Relaxed structures: TiCo2

In TiCo2, one Ti atom in 8 was replaced by V or Mn. All runs used one cell of 24 atoms, in which the atoms and the lattice relaxed.

Mn substituting for Ti in TiCo2 (Fd-3m), 1 in 8, spin-polarized, relaxed in PBEsol (VASP):
{"group": "P-43m", "cell": {"a": 6.531}, "sites": [["Co", "4e", 0.3756, 0.3756, 0.3756], ["Co", "12i", 0.1255, 0.1255, 0.3746], ["Mn", "1a", 0, 0, 0], ["Ti", "3c", 0, 0.5, 0.5], ["Ti", "4e", 0.2429, 0.2429, 0.7571]]}
